Zr2PdAuGa2 (P-3m1)

Zr2PdAuGa2 was built from ZrCuGa (P63/mmc) by replacing Cu by Pd, then making a 2 + 2 superlattice of Pd and Au (0001) planes.

How was it computed?
The geometry is from r2SCAN (500 eV cutoff) under symmetry constraints. Values from the hybrid HSE06 and PBEsol follow a separate relaxation.

Computing times, on virtual CPUs of a shared AMD EPYC server
Method | k-points | One run
r2SCAN | 9×9×3 | 86 s on 1 CPU
PBEsol | 9×9×3 | 51 s on 1 CPU
HSE06 | 9×9×3 | 58 s on 12 CPUs
PBEsol+DMFT (w2dynamics) | 8×8×4 | not given
One run is the wall time to compute the 12-atom cell from scratch, at fixed geometry with those k-points, plus any analysis of its bands, orbitals and charges, which differs between methods. DMFT's k-points and times are for primitive cells, which can have fewer atoms, and one run covers its bands and all the iterations of its loop.

HSE06 tends to make a metal's bands too wide and its moments too large, so a GGA is often nearer to measurement. The density of states is a broadened average over interpolated bands, and can be 20% or more from the value at the Fermi level itself.

What does the calculation predict?
Formation energy (eV/atom): r2SCAN gives −0.714, HSE06 gives −0.753, PBEsol gives −0.717
Volume per atom (Å³): r2SCAN gives 17.70, HSE06 gives 17.69, PBEsol gives 17.21
Bulk modulus (GPa): r2SCAN gives 134, HSE06 gives 133, PBEsol gives 140
Density of states within 0.4 eV of E_F (states/eV per atom): r2SCAN gives 0.52, HSE06 gives 0.42, PBEsol gives 0.55
Shear modulus (GPa): r2SCAN gives 57, HSE06 gives 60, PBEsol gives 62
Debye temperature from elasticity (K): r2SCAN gives 308, HSE06 gives 315, PBEsol gives 319

It has no band gap in r2SCAN, and the states at the Fermi level are mainly Zr d. It has none in HSE06 either. Dynamical mean-field theory (PBEsol+DMFT in w2dynamics; U = 5.1 eV and J = 0.7 eV on Pd d) describes the paramagnet at 600 K. Such results depend on U and J. The paramagnet is a Fermi liquid. It has a mass enhancement of 1.0 and no large unscreened d moment.

What is known of its stability?
At 0 K, the machine-learned potential PET-OMAD-S finds no imaginary vibration in a supercell of 48 atoms.

Where are the atoms?
The crystal is trigonal (P-3m1). Its primitive cell in fractional coordinates:
a, b, c = 4.471, 4.471, 12.269 Å; α, β, γ = 90°, 90°, 120°
Au 0.6667 0.3333 0.1372
Au 0.3333 0.6667 0.3628
Pd 0.6667 0.3333 0.6153
Pd 0.3333 0.6667 0.8847
Ga 0.6667 0.3333 0.3928
Ga 0.6667 0.3333 0.8561
Ga 0.3333 0.6667 0.1072
Ga 0.3333 0.6667 0.6439
Zr 0 0 0.9899
Zr 0 0 0.5101
Zr 0 0 0.25
Zr 0 0 0.75